Relaxed structures: Na3Sr2CaSb2Bi

Films of Na3Sr2CaSb2Bi with (010) faces were cut to different thicknesses. Each has the bulk's composition, and bare surfaces. Indices refer to the conventional cell of the ordered crystal (Amm2). On the hexagonal axes of the simpler crystal in which Ca and Sr aren't told apart, (010) is of the type {10-10}. The in-plane lattice was held at the bulk's, and all atoms relaxed.

The (010) surface of Na3Sr2CaSb2Bi (Amm2), 7.0 Å film, relaxed in PBEsol:
9
Lattice="8.1986 0 0 0 4.8 0 0 0 18.9035" pbc="T T F"
Sr 4.221 2.4 6.674
Sb 6.119 0 7.23
Na 0.873 0 7.697
Na 4.035 0 9.452
Bi 2.055 2.4 9.452
Ca 6.848 2.4 9.452
Na 0.873 0 11.207
Sb 6.119 0 11.673
Sr 4.221 2.4 12.229

The (010) surface of Na3Sr2CaSb2Bi (Amm2), 13.9 Å film, relaxed in PBEsol:
18
Lattice="8.1986 0 0 0 4.8 0 0 0 25.8756" pbc="T T F"
Sr 4.245 2.4 6.707
Sb 6.13 0 7.338
Na 0.898 0 7.573
Bi 2.044 2.4 9.288
Na 4.056 0 9.542
Ca 6.881 2.4 9.462
Na 1.057 0 11.068
Sb 6.218 0 11.796
Sr 3.834 2.4 12.38
Sr 7.933 2.4 13.496
Sb 2.119 0 14.08
Na 5.156 0 14.807
Na 8.155 0 16.333
Ca 2.782 2.4 16.413
Bi 6.143 2.4 16.588
Na 4.997 0 18.303
Sb 2.031 0 18.538
Sr 0.145 2.4 19.169

The (010) surface of Na3Sr2CaSb2Bi (Amm2), 20.9 Å film, relaxed in PBEsol:
27
Lattice="8.1986 0 0 0 4.8 0 0 0 32.8478" pbc="T T F"
Sr 4.238 2.4 6.702
Sb 6.128 0 7.319
Na 0.896 0 7.596
Bi 2.052 2.4 9.314
Na 4.063 0 9.534
Ca 6.881 2.4 9.454
Na 1.073 0 11.093
Sb 6.227 0 11.763
Sr 3.859 2.4 12.406
Sr 7.935 2.4 13.488
Sb 2.118 0 14.144
Na 5.179 0 14.728
Na 8.188 0 16.424
Ca 2.775 2.4 16.424
Bi 6.126 2.4 16.424
Na 5.179 0 18.119
Sb 2.118 0 18.704
Sr 7.935 2.4 19.36
Sr 3.859 2.4 20.442
Sb 6.227 0 21.085
Na 1.073 0 21.755
Na 4.063 0 23.314
Ca 6.881 2.4 23.394
Bi 2.052 2.4 23.534
Na 0.896 0 25.252
Sb 6.128 0 25.529
Sr 4.238 2.4 26.146
